Relaxed structures: Be2Zn5S4Se3

In Be2Zn5S4Se3, one Se atom in 9 (site 1 of 3) was replaced by Sb, I or Bi. All runs used one cell of 42 atoms, in which the atoms and the lattice relaxed.

Be2Zn5S4Se3 (R3m), relaxed in HISS:
{"group": "R3m", "cell": {"a": 3.789, "c": 65.268}, "sites": [["Be", "3a", 0, 0, 0.1442], ["Be", "3a", 0, 0, 0.9999], ["S", "3a", 0, 0, 0.2493], ["S", "3a", 0, 0, 0.3936], ["S", "3a", 0, 0, 0.5347], ["S", "3a", 0, 0, 0.82], ["Se", "3a", 0, 0, 0.1104], ["Se", "3a", 0, 0, 0.6772], ["Se", "3a", 0, 0, 0.966], ["Zn", "3a", 0, 0, 0.2847], ["Zn", "3a", 0, 0, 0.4291], ["Zn", "3a", 0, 0, 0.5704], ["Zn", "3a", 0, 0, 0.7147], ["Zn", "3a", 0, 0, 0.8558]]}

Be2Zn5S4Se3 (R3m), relaxed in HSE06:
{"group": "R3m", "cell": {"a": 3.807, "c": 65.642}, "sites": [["Be", "3a", 0, 0, 0.1442], ["Be", "3a", 0, 0, 0], ["S", "3a", 0, 0, 0.2493], ["S", "3a", 0, 0, 0.3936], ["S", "3a", 0, 0, 0.5347], ["S", "3a", 0, 0, 0.8199], ["Se", "3a", 0, 0, 0.1105], ["Se", "3a", 0, 0, 0.6771], ["Se", "3a", 0, 0, 0.9662], ["Zn", "3a", 0, 0, 0.2848], ["Zn", "3a", 0, 0, 0.4291], ["Zn", "3a", 0, 0, 0.5704], ["Zn", "3a", 0, 0, 0.7146], ["Zn", "3a", 0, 0, 0.8557]]}

Sb substituting for Se (site 1 of 3) in Be2Zn5S4Se3 (R3m), 1 in 9, relaxed in r2SCAN:
42
Lattice="0 6.5725 -0.0001 -5.6919 3.2862 0 0 -2.1911 22.0103" pbc="T T T"
Be 0 0 0.047
Be -1.897 3.286 0.047
Be -3.795 6.572 0.178
Se -1.874 1.109 0.784
Se -3.795 4.355 0.784
Se -0.023 4.395 0.784
Zn -1.88 1.105 3.237
Zn -3.795 4.362 3.237
Zn -0.017 4.391 3.237
S -3.795 2.178 4.033
S -5.68 5.484 4.033
S -1.909 5.484 4.033
Zn -3.795 2.188 6.346
Zn -5.689 5.478 6.346
Zn -1.9 5.478 6.346
Se -0.001 0 7.298
Se -1.897 3.286 7.298
Se -3.795 6.573 7.306
Be -0.001 -0.001 9.521
Be -1.896 3.286 9.521
Be -3.795 6.573 9.525
S -1.897 1.096 10.122
S -3.795 4.381 10.114
S -0.001 4.382 10.121
Zn -3.795 4.381 12.446
Zn -1.897 1.096 12.459
Zn 0 4.382 12.459
S -3.795 2.196 13.254
S -5.687 5.474 13.254
S -1.902 5.474 13.254
Zn -3.795 2.207 15.581
Zn -5.677 5.469 15.581
Zn -1.912 5.469 15.581
S -0.022 -0.013 16.375
S -1.876 3.274 16.375
S -3.795 6.597 16.375
Zn -0.043 -0.025 18.684
Zn -1.854 3.261 18.684
Zn -3.795 6.622 18.684
Se -1.897 1.095 19.762
Sb -3.795 4.381 19.824
Se 0 4.381 19.762

Sb substituting for Se (site 1 of 3) in Be2Zn5S4Se3 (R3m), 1 in 9, relaxed in PBEsol:
42
Lattice="0 6.5276 -0.0001 -5.6528 3.2638 -0.0001 0 -2.1763 21.8878" pbc="T T T"
Be 0 0 0.045
Be -1.884 3.264 0.045
Be -3.769 6.528 0.195
Se -1.861 1.101 0.777
Se -3.769 4.325 0.777
Se -0.023 4.365 0.777
Zn -1.866 1.098 3.219
Zn -3.769 4.33 3.218
Zn -0.018 4.362 3.218
S -3.769 2.161 4.011
S -5.64 5.447 4.011
S -1.897 5.447 4.011
Zn -3.769 2.173 6.309
Zn -5.649 5.441 6.309
Zn -1.888 5.441 6.309
Se -0.001 0 7.266
Se -1.884 3.263 7.265
Se -3.769 6.528 7.274
Be -0.001 -0.001 9.478
Be -1.883 3.263 9.478
Be -3.769 6.528 9.482
S -1.884 1.088 10.06
S -3.769 4.351 10.051
S -0.001 4.352 10.06
Zn -1.884 1.088 12.385
Zn -3.769 4.351 12.37
Zn 0 4.352 12.385
S -3.769 2.181 13.177
S -5.648 5.437 13.177
S -1.889 5.437 13.177
Zn -3.769 2.192 15.49
Zn -5.638 5.431 15.49
Zn -1.899 5.431 15.49
S -0.021 -0.012 16.281
S -1.863 3.251 16.281
S -3.769 6.552 16.281
Zn -0.041 -0.024 18.574
Zn -1.844 3.239 18.573
Zn -3.769 6.574 18.574
Se -1.884 1.087 19.657
Sb -3.769 4.351 19.731
Se 0 4.351 19.657

Sb substituting for Se (site 1 of 3) in Be2Zn5S4Se3 (R3m), 1 in 9, relaxed in HSE06:
42
Lattice="0 6.5917 0 -5.7087 3.2959 0 0 -2.1974 22.1279" pbc="T T T"
Be 0 0 0.049
Be -1.903 3.296 0.049
Be -3.806 6.592 0.184
Se -1.88 1.112 0.78
Se -3.806 4.368 0.78
Se -0.023 4.408 0.78
Zn -1.886 1.108 3.247
Zn -3.806 4.375 3.246
Zn -0.017 4.404 3.247
S -3.806 2.185 4.057
S -5.697 5.5 4.057
S -1.914 5.5 4.057
Zn -3.806 2.195 6.386
Zn -5.706 5.494 6.386
Zn -1.906 5.494 6.386
Se -0.001 0 7.349
Se -1.902 3.295 7.349
Se -3.806 6.592 7.356
Be -0.001 0 9.565
Be -1.902 3.295 9.565
Be -3.806 6.593 9.569
S -1.902 1.099 10.16
S -3.806 4.394 10.153
S 0 4.395 10.16
Zn -1.903 1.099 12.511
Zn -3.806 4.394 12.499
Zn 0 4.395 12.511
S -3.806 2.202 13.32
S -5.704 5.491 13.32
S -1.907 5.491 13.32
Zn -3.806 2.212 15.661
Zn -5.696 5.485 15.661
Zn -1.916 5.485 15.661
S -0.021 -0.012 16.469
S -1.882 3.284 16.469
S -3.806 6.615 16.469
Zn -0.044 -0.026 18.791
Zn -1.858 3.27 18.791
Zn -3.806 6.643 18.791
Se -1.903 1.098 19.892
Se 0 4.394 19.891
Sb -3.806 4.394 19.954

I substituting for Se (site 1 of 3) in Be2Zn5S4Se3 (R3m), 1 in 9, relaxed in r2SCAN:
42
Lattice="0 6.5856 -0.0214 -5.6899 3.2928 -0.0107 0 -2.2665 22.0279" pbc="T T T"
Be -0.022 6.52 0.044
Be -1.874 3.228 0.054
Be -3.793 6.54 0.2
Se -3.793 4.326 0.737
Se -1.89 1.046 0.806
Se -0.006 4.338 0.795
Zn -3.793 4.328 3.208
Zn -0.007 4.339 3.249
Zn -1.89 1.046 3.26
S -3.793 2.148 4.029
S -5.68 5.436 4.019
S -1.906 5.436 4.019
Zn -3.793 2.155 6.348
Zn -5.686 5.442 6.338
Zn -1.901 5.442 6.338
Se -0.003 -0.04 7.303
Se -1.894 3.253 7.292
Se -3.793 6.55 7.282
Be -0.001 -0.031 9.529
Be -1.895 3.262 9.518
Be -3.793 6.555 9.507
S -1.897 1.067 10.118
S -3.793 4.362 10.104
S 0 4.36 10.107
Zn -3.793 4.372 12.444
Zn -5.688 7.66 12.438
Zn -1.899 1.075 12.459
S -3.793 2.185 13.245
S -0.002 2.175 13.25
S -1.895 5.468 13.239
Zn -3.793 2.173 15.573
Zn -0.007 2.184 15.577
Zn -1.889 5.477 15.566
S -3.793 6.558 16.338
S -0.011 -0.008 16.393
S -1.886 3.285 16.382
Zn -3.793 0.983 18.458
Zn -0.001 -0.323 18.694
Zn -1.896 2.97 18.683
Se -0.091 4.154 19.84
I -3.793 4.479 19.776
Se -1.806 0.861 19.851

I substituting for Se (site 1 of 3) in Be2Zn5S4Se3 (R3m), 1 in 9, relaxed in PBEsol:
42
Lattice="0 6.539 -0.0215 -5.653 3.2695 -0.0107 0 -2.2514 21.883" pbc="T T T"
Be -0.022 6.475 0.049
Be -1.863 3.205 0.06
Be -3.769 6.496 0.182
Se -3.769 4.296 0.718
Se -1.878 1.04 0.792
Se -0.007 4.309 0.781
Zn -1.879 1.037 3.233
Zn -3.769 4.299 3.177
Zn -0.005 4.307 3.223
S -3.769 2.134 3.997
S -5.643 5.396 3.987
S -1.894 5.396 3.987
Zn -3.769 2.141 6.3
Zn -5.648 5.403 6.291
Zn -1.889 5.403 6.291
Se -3.769 6.504 7.24
Se -0.003 -0.041 7.262
Se -1.881 3.229 7.251
Be -0.001 -0.032 9.477
Be -1.883 3.238 9.466
Be -3.769 6.508 9.455
S -1.884 1.059 10.048
S -3.769 4.332 10.034
S 0 4.328 10.037
Zn -1.885 1.067 12.375
Zn -3.769 4.344 12.36
Zn 0 4.337 12.365
S -3.769 2.17 13.154
S -0.002 2.16 13.168
S -1.883 5.43 13.157
Zn -3.769 2.156 15.464
Zn -0.011 2.168 15.481
Zn -1.874 5.438 15.47
S -3.769 6.513 16.236
S -0.004 -0.011 16.291
S -1.88 3.258 16.28
Zn -3.769 0.969 18.343
Zn -5.635 2.947 18.566
Zn -1.902 2.947 18.566
I -3.769 4.479 19.639
Se -1.788 0.841 19.723
Se -0.096 4.111 19.712

I substituting for Se (site 1 of 3) in Be2Zn5S4Se3 (R3m), 1 in 9, relaxed in HSE06:
42
Lattice="0 6.6043 -0.0188 -5.7119 3.3022 -0.0094 0 -2.264 22.1353" pbc="T T T"
Be -0.022 6.544 0.049
Be -1.882 3.242 0.059
Be -3.808 6.563 0.204
Se -3.808 4.344 0.735
Se -1.898 1.053 0.8
Se -0.006 4.355 0.791
Zn -3.808 4.347 3.219
Zn -1.898 1.054 3.268
Zn -0.006 4.356 3.259
S -5.703 5.455 4.042
S -1.913 5.455 4.042
S -3.808 2.159 4.051
Zn -3.808 2.165 6.386
Zn -5.708 5.462 6.377
Zn -1.908 5.462 6.377
Se -0.002 -0.037 7.349
Se -1.902 3.265 7.34
Se -3.808 6.571 7.33
Be -3.808 6.577 9.549
Be 0 -0.029 9.569
Be -1.904 3.273 9.56
S -3.808 4.376 10.141
S -5.711 7.677 10.133
S -1.905 1.073 10.152
Zn -1.908 1.08 12.507
Zn -3.808 4.383 12.495
Zn -5.707 7.684 12.488
S -3.808 2.191 13.313
S -0.003 2.181 13.307
S -1.901 5.483 13.297
Zn -0.01 2.185 15.646
Zn -1.894 5.488 15.637
Zn -3.808 2.179 15.66
S -3.808 6.569 16.419
S -0.013 -0.012 16.484
S -1.891 3.291 16.475
Zn -3.808 0.945 18.56
Zn -0.018 -0.289 18.801
Zn -1.886 3.014 18.791
I -3.808 4.502 19.902
Se -1.819 0.895 19.967
Se -0.085 4.197 19.958

Bi substituting for Se (site 1 of 3) in Be2Zn5S4Se3 (R3m), 1 in 9, spin-polarized, relaxed in r2SCAN:
42
Lattice="0 6.5806 -0.0002 -5.699 3.2903 -0.0001 0 -2.194 22.0585" pbc="T T T"
Be 0 0 0.055
Be -1.9 3.29 0.054
Be -3.799 6.581 0.245
Se -1.873 1.112 0.806
Se -3.799 4.356 0.806
Se -0.027 4.402 0.806
Zn -1.879 1.109 3.262
Zn -3.799 4.363 3.261
Zn -0.021 4.399 3.261
S -3.799 2.178 4.055
S -5.685 5.492 4.054
S -1.914 5.492 4.054
Zn -3.799 2.19 6.369
Zn -5.695 5.485 6.369
Zn -1.903 5.485 6.369
Se -0.001 -0.001 7.317
Se -1.899 3.29 7.317
Se -3.799 6.581 7.326
Be -0.001 -0.001 9.539
Be -1.899 3.29 9.539
Be -3.799 6.581 9.544
S -1.899 1.097 10.14
S -3.799 4.386 10.13
S -0.001 4.387 10.14
Zn -1.899 1.097 12.478
Zn -3.799 4.386 12.462
Zn -0.001 4.387 12.478
S -3.799 2.199 13.27
S -5.693 5.48 13.27
S -1.906 5.48 13.27
Zn -3.799 2.211 15.597
Zn -5.684 5.475 15.597
Zn -1.915 5.475 15.597
S -0.025 -0.015 16.389
S -1.875 3.276 16.389
S -3.799 6.609 16.389
Zn -0.087 -0.051 18.695
Zn -1.812 3.24 18.695
Zn -3.799 6.681 18.695
Se -1.9 1.096 19.812
Se 0 4.387 19.812
Bi -3.799 4.387 19.882

Bi substituting for Se (site 1 of 3) in Be2Zn5S4Se3 (R3m), 1 in 9, spin-polarized, relaxed in PBEsol:
42
Lattice="0 6.536 -0.0002 -5.6603 3.268 -0.0001 0 -2.1792 21.9361" pbc="T T T"
Be 0 0 0.053
Be -1.887 3.268 0.053
Be -3.774 6.536 0.263
Se -1.86 1.105 0.8
Se -3.774 4.326 0.799
Se -0.027 4.373 0.8
Zn -1.864 1.102 3.243
Zn -3.774 4.331 3.242
Zn -0.022 4.37 3.243
S -3.774 2.161 4.033
S -5.645 5.455 4.032
S -1.902 5.455 4.032
Zn -3.774 2.175 6.331
Zn -5.656 5.448 6.331
Zn -1.891 5.448 6.331
Se -0.001 -0.001 7.284
Se -1.886 3.267 7.284
Se -3.774 6.537 7.294
Be -0.001 -0.001 9.496
Be -1.886 3.267 9.496
Be -3.774 6.537 9.502
S -1.886 1.089 10.078
S -3.774 4.356 10.067
S -0.001 4.357 10.078
Zn -1.886 1.089 12.404
Zn -3.774 4.356 12.386
Zn -0.001 4.357 12.404
S -3.774 2.185 13.192
S -5.654 5.443 13.192
S -1.893 5.443 13.192
Zn -3.774 2.196 15.506
Zn -5.645 5.438 15.506
Zn -1.902 5.438 15.506
S -0.024 -0.014 16.295
S -1.863 3.254 16.295
S -3.774 6.564 16.295
Zn -0.085 -0.049 18.586
Zn -1.802 3.219 18.586
Zn -3.774 6.633 18.586
Se -1.887 1.089 19.708
Se 0 4.357 19.708
Bi -3.774 4.357 19.788
